Crystal record: Gd3TiSb5 (P63/mcm)

The starting structure is that of Nd3TiSb5 (P63/mcm), with Nd replaced by Gd.

Method
VASP relaxed the atoms and the lattice in PBE+U, with PBE PAW potentials (Ti_pv, Sb, Gd), a 520 eV cutoff, Gaussian smearing of 0.1 eV, U = 6 eV on Gd f and 3×3×4 k-points along the computed cell's own vectors. The spins are collinear and spin–orbit coupling is left out, so no moment has an orbital part. An atom's moment is the part within a sphere round it, so the atoms' moments needn't add up to the cell's. In a test, a search of spin orders like the one below ended with antiparallel spins for three in four known antiferromagnets, and with parallel ones for seven in eight ferromagnets.

Computing times, on virtual CPUs of a shared server
Method | k-points | Work | Runs | Total CPU time
PBE+U (VASP) | 3×3×4 | 1 cell of 18 atoms, relaxed | 7 | 19 h
A total includes any relaxation, mostly from another method's geometry, and further runs for band edges, spin states, other properties or references, whose cells and meshes can differ.

The PBE+U formation energy is against the pure elements, each relaxed by the same method, and has no fitted corrections. In a test on known compounds, such values lay typically 0.05 eV per atom from measured enthalpies, and over 0.18 in one case of ten. It doesn't show whether the crystal is stable against other compounds.

Structure
The crystal is hexagonal (P63/mcm). Its 18-atom cell in POSCAR format:
Gd3TiSb5
1.0
9.2956 0 0
-4.6478 8.0503 0
0 0 6.2453
Ti Sb Gd
2 10 6
Direct
0 0 0
0 0 0.5
0 0.7435 0.25
0 0.2565 0.75
0.2565 0.2565 0.25
0.7435 0.7435 0.75
0.7435 0 0.25
0.2565 0 0.75
0.6667 0.3333 0
0.3333 0.6667 0
0.3333 0.6667 0.5
0.6667 0.3333 0.5
0 0.3826 0.25
0 0.6174 0.75
0.6174 0.6174 0.25
0.3826 0.3826 0.75
0.3826 0 0.25
0.6174 0 0.75

Spin moments in μB, in the same order of atoms:
PBE+U: −0.01 −0.01 −0.02 −0.02 −0.02 −0.02 0.00 0.00 −0.02 −0.02 −0.02 −0.02 6.92 6.92 6.92 6.92 −6.93 −6.93

Results
Net spin moment of the 18-atom cell: PBE+U gives 14.12 μB
Formation energy: PBE+U gives −0.850 eV/atom
Volume: PBE+U gives 25.96 Å³ per atom

In PBE+U the state given has antiparallel spins that don't cancel, and no gap or one of under 0.1 eV. Its spins started with sizes of 7 μB on Gd. The crystal was first relaxed from a start with parallel spins, and two other patterns of signs were then tried at that geometry. The lower lay 4 meV per atom of Gd below the first state, so it was relaxed in its turn and is the one given. The first had parallel spins, with a net moment of 42.24 μB for this cell. So small a difference leaves the true order open. The relaxation kept the symmetry of the atoms and their starting spins. Any distortions of under 0.02 Å were then averaged out.